Relaxed structures: Fe3Ge

The amount of Pb in Fe3Ge was varied, by putting it in place of one Ge atom in cells of 24 and 16 atoms. In each cell the atoms and the lattice relaxed.

Fe3Ge (P63/mmc), spin-polarized, relaxed in HISS (our DFT code) (doubtful):
{"group": "P6_3/mmc", "cell": {"a": 5.377, "c": 4.169}, "sites": [["Fe", "6h", 0.1589, 0.3177, 0.25], ["Ge", "2d", "1/3", "2/3", 0.75]]}

Pb substituting for Ge in Fe3Ge (P63/mmc), 16.7% Pb, spin-polarized, relaxed in PBEsol (our DFT code):
{"group": "R32", "cell": {"a": 8.867, "c": 12.56}, "sites": [["Fe", "9d", 0, 0.831, 0], ["Fe", "9e", 0, 0.5003, 0.5], ["Fe", "18f", 0.002, 0.8241, 0.6718], ["Fe", "18f", 0.0089, 0.511, 0.8318], ["Ge", "6c", 0, 0, 0.1656], ["Ge", "9d", 0, 0.3354, 0], ["Pb", "3b", 0, 0, 0.5]]}

Pb substituting for Ge in Fe3Ge (P63/mmc), 16.7% Pb, spin-polarized, relaxed in r2SCAN (VASP):
{"group": "R32", "cell": {"a": 9.096, "c": 12.806}, "sites": [["Fe", "9d", 0, 0.8298, 0], ["Fe", "9e", 0, 0.498, 0.5], ["Fe", "18f", 0.0031, 0.8223, 0.6727], ["Fe", "18f", 0.0089, 0.5157, 0.8318], ["Ge", "6c", 0, 0, 0.1649], ["Ge", "9d", 0, 0.3359, 0], ["Pb", "3b", 0, 0, 0.5]]}

Pb substituting for Ge in Fe3Ge (P63/mmc), 16.7% Pb, spin-polarized, relaxed in HSE06 (our DFT code) (doubtful):
{"group": "R32", "cell": {"a": 9.347, "c": 12.874}, "sites": [["Fe", "9d", 0, 0.4875, 0], ["Fe", "9e", 0, 0.8186, 0.5], ["Fe", "18f", 0.0074, 0.8297, 0.1774], ["Fe", "18f", 0.0112, 0.5203, 0.3339], ["Ge", "6c", 0, 0, 0.3402], ["Ge", "9e", 0, 0.3392, 0.5], ["Pb", "3a", 0, 0, 0]]}

Pb substituting for Ge in Fe3Ge (P63/mmc), 25% Pb, spin-polarized, relaxed in PBEsol (our DFT code):
{"group": "P-6m2", "cell": {"a": 5.16, "c": 8.391}, "sites": [["Fe", "3j", 0.5066, 0.0132, 0], ["Fe", "3k", 0.5028, 0.0055, 0.5], ["Fe", "6n", 0.352, 0.176, 0.2591], ["Ge", "1b", 0, 0, 0.5], ["Ge", "2h", "1/3", "2/3", 0.2473], ["Pb", "1a", 0, 0, 0]]}

Pb substituting for Ge in Fe3Ge (P63/mmc), 25% Pb, spin-polarized, relaxed in r2SCAN (VASP):
{"group": "P-6m2", "cell": {"a": 5.294, "c": 8.547}, "sites": [["Fe", "3j", 0.5093, 0.0186, 0], ["Fe", "3k", 0.5042, 0.0083, 0.5], ["Fe", "6n", 0.3569, 0.1785, 0.2587], ["Ge", "1b", 0, 0, 0.5], ["Ge", "2h", "1/3", "2/3", 0.2473], ["Pb", "1a", 0, 0, 0]]}

Pb substituting for Ge in Fe3Ge (P63/mmc), 25% Pb, spin-polarized, relaxed in HSE06 (our DFT code) (doubtful):
{"group": "P-6m2", "cell": {"a": 5.445, "c": 8.533}, "sites": [["Fe", "3j", 0.5107, 0.0214, 0], ["Fe", "3k", 0.5055, 0.0109, 0.5], ["Fe", "6n", 0.3606, 0.1803, 0.2582], ["Ge", "1b", 0, 0, 0.5], ["Ge", "2h", "1/3", "2/3", 0.2471], ["Pb", "1a", 0, 0, 0]]}

Pb substituting for Ge in Fe3Ge (P63/mmc), 25% Pb, spin-polarized, relaxed in HISS (our DFT code) (doubtful):
{"group": "P-6m2", "cell": {"a": 5.464, "c": 8.618}, "sites": [["Fe", "3j", 0.5152, 0.0304, 0], ["Fe", "3k", 0.501, 0.0021, 0.5], ["Fe", "6n", 0.3545, 0.1773, 0.2623], ["Ge", "1b", 0, 0, 0.5], ["Ge", "2h", "1/3", "2/3", 0.2435], ["Pb", "1a", 0, 0, 0]]}
